Relaxed structures: TiSnS3Se

In TiSnS3Se, every Ti atom was replaced by V, Ge, Zr or Hf. Each began in the structure of TiSnS3Se, and the atoms and the lattice relaxed within its symmetry.

VSnS3Se (P3m1), spin-polarized, unstable to distortion according to a learned potential, relaxed in PBE+D3(BJ) (GPAW):
{"group": "P3m1", "cell": {"a": 3.522, "c": 11.321}, "sites": [["S", "1b", "1/3", "2/3", 0.8811], ["S", "1c", "2/3", "1/3", 0.1135], ["S", "1c", "2/3", "1/3", 0.6431], ["Se", "1b", "1/3", "2/3", 0.3573], ["Sn", "1a", 0, 0, 0.5081], ["V", "1a", 0, 0, 0.9969]]}

GeSnS3Se (P3m1), relaxed in PBE+D3(BJ) (GPAW):
{"group": "P3m1", "cell": {"a": 3.582, "c": 11.637}, "sites": [["Ge", "1a", 0, 0, 0.997], ["S", "1b", "1/3", "2/3", 0.8811], ["S", "1c", "2/3", "1/3", 0.1134], ["S", "1c", "2/3", "1/3", 0.6375], ["Se", "1b", "1/3", "2/3", 0.3635], ["Sn", "1a", 0, 0, 0.5076]]}

ZrSnS3Se (P3m1), relaxed in PBE+D3(BJ) (GPAW):
{"group": "P3m1", "cell": {"a": 3.685, "c": 11.65}, "sites": [["S", "1b", "1/3", "2/3", 0.8739], ["S", "1c", "2/3", "1/3", 0.1203], ["S", "1c", "2/3", "1/3", 0.6342], ["Se", "1b", "1/3", "2/3", 0.3674], ["Sn", "1a", 0, 0, 0.5074], ["Zr", "1a", 0, 0, 0.9968]]}

ZrSnS3Se (P3m1), held on the lattice of TiSnS3Se, relaxed in PBE+D3(BJ) (GPAW):
{"group": "P3m1", "cell": {"a": 3.57, "c": 11.469}, "sites": [["S", "1b", "1/3", "2/3", 0.8679], ["S", "1c", "2/3", "1/3", 0.1263], ["S", "1c", "2/3", "1/3", 0.6389], ["Se", "1b", "1/3", "2/3", 0.3626], ["Sn", "1a", 0, 0, 0.5076], ["Zr", "1a", 0, 0, 0.9968]]}
